Crystal record: ZrW3Si4 (Cmc21)

ZrW3Si4 was built from ZrTi3Si4 (Cmc21; itself made from TiSi by substitution) by replacing Ti by W.

How was it computed?
VASP relaxed the cell in r2SCAN, with PBE PAW potentials (Si, Zr_sv, W_sv), a 450 eV cutoff, Gaussian smearing of 0.1 eV. That geometry also served for PBEsol+SOC (GPAW). A copy was also relaxed with PBEsol (VASP) and the machine-learned potential MACE-MPA-0.

Computing times, on virtual CPUs of a shared Intel Xeon server
Method | k-points | One run
r2SCAN (VASP) | 5×5×5 | not given
r2SCAN (GPAW) | 5×5×5 | 13 min on 8 CPUs
PBEsol (VASP) | 5×5×5 | not given
PBEsol+SOC (GPAW) | 5×5×5 | 4 min on 8 CPUs
rSCAN (Quantum ESPRESSO) | 5×5×5 | not given
MACE-MPA-0 | n/a | under 1 s on 1 CPU
One run is the wall time to compute the 16-atom cell from scratch, at fixed geometry with those k-points, plus any analysis of its bands, orbitals and charges, which differs between methods.

The cell's proportions changed by 26% as it relaxed. The density of states is a broadened average over interpolated bands, and can be 20% or more from the value at the Fermi level itself.

Where are the atoms?
Orthorhombic, Cmc21 (No. 36), with a = 8.227 Å, b = 9.671 Å, c = 6.004 Å
Si 4a (0, 0.207, 0.949), 8b (0.256, 0.054, 0.044), 4a (0, 0.302, 0.462)
W 4a (0, 0.550, 0.322), 8b (0.246, 0.304, 0.180)
Zr 4a (0, 0.054, 0.319)

What does the calculation predict?
Method | Formation energy (eV/atom) | Volume per atom (Å³) | Density of states within 0.4 eV of E_F (states/eV per atom)
r2SCAN | −0.132 | 14.93 | 0.52
PBEsol | −0.232 | 14.79 | 0.58
PBEsol+SOC | n/a | n/a | 0.60
MACE-MPA-0 | −0.152 | 15.05 | n/a

It has no band gap in r2SCAN, and the states at the Fermi level are mainly W d.

What is known of its stability?
At 0 K, MACE-MPA-0 finds it unstable, with imaginary vibration at the zone centre (down to 58i cm⁻¹).